Tetragonal V7Rh from first principles

The starting structure is a calculated one from the Alexandria database (agm005548139).

Method
We optimised the atoms and lattice with plane-wave r2SCAN in our DFT code, keeping the symmetry. We then ran the hybrid HSE06 (our DFT code) on the result. For comparison we relaxed it with PBEsol (our DFT code) and the machine-learned potential SevenNet-0.

Computing times, on virtual CPUs of a shared AMD EPYC server
Method | k-points | One run
r2SCAN (our DFT code) | 9×9×9 | 41 s on 1 CPU
r2SCAN (VASP) | 9×9×9 | not given
PBEsol (our DFT code) | 9×9×9 | 31 s on 1 CPU
rMS-RPBEl (VASP) | 9×9×9 | not given
r2SCAN+SOC (our DFT code) | 9×9×9 | 59 s on 2 CPUs
HSE06 (our DFT code) | 9×9×9 | 47 s on 12 CPUs
SevenNet-0 | n/a | under 1 s on 1 CPU
PBEsol+DMFT (w2dynamics) | 8×8×8 | not given
One run is the wall time to compute the 8-atom cell from scratch, at fixed geometry with those k-points, plus any analysis of its bands, orbitals and charges, which differs between methods. DMFT's k-points and times are for primitive cells, which can have fewer atoms, and one run covers its bands and all the iterations of its loop.

HSE06 tends to make a metal's bands too wide and its moments too large, so a GGA is often nearer to measurement. The density of states is a broadened average over interpolated bands, and can be 20% or more from the value at the Fermi level itself.

Structure
Tetragonal, I4/mmm (No. 139), with a = 4.204 Å, c = 11.921 Å
V 2a (0, 0, 0), 4e (0, 0, 0.2451), 8g (0, 1/2, 0.1267)
Rh 2b (0, 0, 1/2)

Properties
Formation energy (eV/atom): r2SCAN gives −0.216, PBEsol gives −0.202, SevenNet-0 gives −0.159
Volume per atom (Å³): r2SCAN gives 13.17, PBEsol gives 12.90, SevenNet-0 gives 13.56
Bulk modulus (GPa): PBEsol gives 218, SevenNet-0 gives 200
Density of states at E_F (states/eV per atom): r2SCAN gives 0.86, HSE06 gives 0.65, PBEsol gives 0.84
Shear modulus (GPa): PBEsol gives 77, SevenNet-0 gives 24
Debye temperature from elasticity (K): PBEsol gives 461, SevenNet-0 gives 262
Highest phonon at Γ (cm⁻¹): PBEsol gives 316, SevenNet-0 gives 222

It has no band gap in r2SCAN, and the states at the Fermi level are mainly V d. It has none in HSE06 either. Dynamical mean-field theory (PBEsol+DMFT in w2dynamics; U = 4.5 eV and J = 0.67 eV on Rh d; U = 4.9 eV and J = 0.64 eV on V d) describes the paramagnet at 600 K. Such results depend on U and J. The paramagnet is a Fermi liquid. It has a mass enhancement of 1.3 and no large unscreened d moment.

Stability
At 0 K, PBEsol finds no imaginary vibration at the zone centre.